Relaxed structures: V2ReMoS8

One point defect at a time was put into V2ReMoS8: S vacancy (next to 2 Re and 1 V); O interstitial; H interstitial. The perfect cell has 24 atoms. Its lattice was held, and the atoms relaxed.

A neutral S vacancy (next to 2 Re and 1 V) in V2ReMoS8 (Pmm2), 24-atom cell, relaxed in r2SCAN+rVV10:
23
Lattice="6.2855 0 0 -3.1428 0 -5.4624 0 12.1576 0" pbc="T T T"
V -1.571 6.082 -4.593
S -1.571 1.505 -4.506
S 1.571 1.501 -4.504
V 1.571 6.097 -4.528
S -1.571 10.661 -4.505
S 1.571 10.665 -4.505
S -0.03 4.582 -3.68
S 3.172 4.582 -3.68
V -0.005 0 -3.647
V 3.147 0 -3.647
S 0.01 7.588 -3.641
S 3.133 7.588 -3.641
S 0.001 1.528 -1.849
S 3.142 1.528 -1.849
Re -0.051 6.074 -1.845
Re 3.194 6.074 -1.845
S 0 10.637 -1.849
S 3.143 10.637 -1.849
Mo 1.571 0.001 -0.892
Mo 4.714 0.002 -0.896
S 1.571 4.582 -0.917
S 4.714 7.542 -0.855
S 1.571 7.572 -0.94

A neutral S vacancy (next to 2 Re and 1 V) in V2ReMoS8 (Pmm2), 24-atom cell, relaxed in rVV10:
23
Lattice="6.3711 0 0 -3.1856 0 -5.5362 0 12.1745 0" pbc="T T T"
S -1.593 1.524 -4.571
S 1.593 1.524 -4.568
V -1.593 6.085 -4.648
V 1.593 6.098 -4.591
S -1.593 10.664 -4.569
S 1.593 10.665 -4.569
V -0.001 0.003 -3.694
V 3.187 0.003 -3.694
S -0.027 4.565 -3.729
S 3.213 4.565 -3.729
S 0.011 7.611 -3.692
S 3.175 7.611 -3.692
S 0.001 1.554 -1.876
S 3.185 1.554 -1.876
Re -0.051 6.076 -1.867
Re 3.236 6.076 -1.867
S -0.001 10.635 -1.875
S 3.187 10.635 -1.875
Mo 1.593 0.003 -0.912
Mo 4.778 0.007 -0.911
S 1.593 4.563 -0.924
S 1.593 7.598 -0.945
S 4.778 7.569 -0.866

A neutral O interstitial in V2ReMoS8 (Pmm2), 24-atom cell, relaxed in r2SCAN+rVV10:
25
Lattice="6.2855 0 0 -3.1428 0 -5.4624 0 12.1576 0" pbc="T T T"
V -1.558 5.959 -4.625
V 1.786 5.978 -4.586
S -1.593 1.476 -4.544
S 1.549 1.474 -4.539
S 1.546 10.63 -4.535
S -1.6 10.658 -4.549
S 0.058 4.594 -3.693
V -0.02 12.137 -3.679
V 3.115 12.139 -3.678
S 3.258 4.479 -3.646
S 3.31 7.517 -3.639
S -0.595 7.751 -3.596
O 0.94 7.285 -3.355
S -0.026 1.499 -1.887
S 3.129 1.5 -1.884
S -0.02 10.61 -1.882
S 3.123 10.608 -1.884
Re 3.294 6.031 -1.778
Re -0.103 6.123 -1.84
S 1.577 4.547 -1.029
S 4.802 4.463 -0.863
S 1.608 7.502 -0.894
Mo 1.551 12.141 -0.939
Mo 4.694 12.131 -0.926
S 4.727 7.605 -0.743

A neutral O interstitial in V2ReMoS8 (Pmm2), 24-atom cell, relaxed in rVV10:
25
Lattice="6.3711 0 0 -3.1856 0 -5.5362 0 12.1745 0" pbc="T T T"
V -1.583 5.967 -4.674
S -1.611 1.497 -4.61
S 1.573 1.492 -4.606
V 1.805 5.982 -4.647
S 1.57 10.631 -4.603
S -1.619 10.66 -4.618
S 3.297 4.463 -3.693
S 0.055 4.579 -3.741
S 3.343 7.545 -3.685
V -0.019 12.156 -3.731
V 3.162 12.157 -3.729
S -0.604 7.794 -3.648
O 0.957 7.31 -3.393
S -0.022 1.522 -1.917
S 3.175 1.522 -1.914
Re -0.102 6.123 -1.861
S -0.015 10.608 -1.911
S 3.167 10.605 -1.913
Re 3.333 6.033 -1.8
S 1.597 4.529 -1.026
Mo 1.575 12.161 -0.958
S 4.865 4.442 -0.87
S 1.628 7.526 -0.9
Mo 4.761 12.149 -0.947
S 4.791 7.63 -0.753

A neutral H interstitial in V2ReMoS8 (Pmm2), 24-atom cell, relaxed in r2SCAN+rVV10:
25
Lattice="6.2855 0 0 -3.1428 0 -5.4624 0 12.1576 0" pbc="T T T"
V -1.534 6.027 -4.607
V 1.608 6.03 -4.609
S -1.534 1.459 -4.521
S 1.608 1.532 -4.524
H -1.534 9.452 -4.497
S 1.608 10.659 -4.532
S -1.534 10.81 -4.515
S 0.036 4.528 -3.714
S 3.18 4.528 -3.714
S 0.039 7.529 -3.712
S 3.177 7.529 -3.712
V 0.102 0.023 -3.624
V 3.115 0.023 -3.624
S 0.034 1.558 -1.869
S 3.183 1.558 -1.869
Re 0.033 6.029 -1.879
Re 3.183 6.029 -1.879
S 0.028 10.637 -1.863
S 3.188 10.637 -1.863
Mo 1.608 0.019 -0.979
Mo 4.751 0.026 -0.914
S 1.608 4.52 -0.936
S 4.751 4.519 -0.935
S 1.608 7.536 -0.942
S 4.751 7.543 -0.937

A neutral H interstitial in V2ReMoS8 (Pmm2), 24-atom cell, relaxed in rVV10:
25
Lattice="6.3711 0 0 -3.1856 0 -5.5362 0 12.1745 0" pbc="T T T"
V -1.555 6.038 -4.669
V 1.63 6.041 -4.671
S -1.555 1.475 -4.581
S 1.63 1.549 -4.584
H -1.555 9.442 -4.561
S 1.63 10.655 -4.591
S -1.555 10.812 -4.573
S 0.036 4.519 -3.768
S 3.224 4.519 -3.768
S 0.041 7.562 -3.766
S 3.219 7.562 -3.766
V 0.104 0.022 -3.669
V 3.157 0.022 -3.669
S 0.034 1.578 -1.892
S 3.226 1.578 -1.892
Re 0.033 6.04 -1.907
Re 3.227 6.04 -1.907
S 0.03 10.631 -1.886
S 3.23 10.631 -1.886
Mo 1.63 0.019 -0.992
S 1.63 7.569 -0.957
Mo 4.816 0.025 -0.926
S 1.63 4.509 -0.949
S 4.816 4.508 -0.947
S 4.816 7.578 -0.95
